Relaxed structures: NiTe2

Films of NiTe2 with (10-10) faces were cut to different thicknesses. Each has the bulk's composition, and bare surfaces. The in-plane lattice was held at the bulk's, and all atoms relaxed.

The (10-10) surface of NiTe2 (P-3m1), 6.6 Å film, relaxed in PBEsol (VASP):
6
Lattice="3.8277 0 0 0 5.1484 0 0 0 18.5377" pbc="T T F"
Te 0 3.906 6.665
Ni 1.914 5.086 7.759
Te 0 1.365 8.462
Te 1.914 3.784 10.076
Ni 0 0.062 10.779
Te 1.914 1.243 11.873
